Trigonal MgCd2Sn2Te5 from first principles

MgCd2Sn2Te5 was derived from MgCd2Sn2Se5 (R3m; itself made from CdSe by substitution) by rearranging the Mg and Cd atoms into a pattern of space group R-3m, then replacing Se by Te.

Method
Structure relaxed by r2SCAN in our DFT code. Relaxed separately: PBEsol (our DFT code) and the machine-learned potential SevenNet-l3i5.

Computing times, on virtual CPUs of a shared AMD EPYC server
Method | k-points | One run
r2SCAN (our DFT code) | 8×8×8 | 1.8 min on 2 CPUs
PBEsol (our DFT code) | 8×8×8 | 1.9 min on 1 CPU
revTPSS (VASP) | 8×8×8 | not given
mBEEF (VASP) | 8×8×8 | not given
HSE06 (our DFT code) | 8×8×8 | 1.9 min on 16 CPUs
SevenNet-l3i5 | n/a | under 1 s on 1 CPU
One run is the wall time to compute the 10-atom cell from scratch, at fixed geometry with those k-points, plus any analysis of its bands, orbitals and charges, which differs between methods.

The density of states is a broadened average over interpolated bands, and can be 20% or more from the value at the Fermi level itself.

Properties
Property | r2SCAN | PBEsol | SevenNet-l3i5
Formation energy (eV/atom) | −0.456 | −0.382 | −0.376
Volume per atom (Å³) | 29.42 | 28.36 | 30.06
Bulk modulus (GPa) | 49 | 51 | 43
Density of states at E_F (states/eV per atom) | 0.09 | 0.16 | n/a
Shear modulus (GPa) | 23 | 23 | 14
Debye temperature from elasticity (K) | 207 | 206 | 164

It has no band gap in r2SCAN. It has none in HSE06 either.

Stability
At 0 K, PBEsol finds no imaginary vibration at the zone centre, though SevenNet-l3i5 finds a vibration that is very soft or unstable.

Structure
The crystal is trigonal (R-3m). Its primitive cell in JSON:
{"lattice_angstrom": [[2.1857, 3.7858, 0.0], [4.3715, 0.0, 0.0], [-2.1857, -1.2619, -17.7785]], "species": ["Cd", "Cd", "Te", "Te", "Te", "Te", "Te", "Mg", "Sn", "Sn"], "fractional": [[0.1968, 0.1968, 0.5903], [0.4027, 0.4027, 0.2081], [0.7038, 0.7038, 0.1113], [0.1018, 0.1018, 0.3053], [0.4977, 0.4977, 0.4931], [0.8957, 0.8957, 0.6871], [0.2997, 0.2997, 0.8992], [0.7997, 0.7997, 0.3992], [0.0018, 0.0018, 0.0055], [0.5976, 0.5976, 0.7929]]}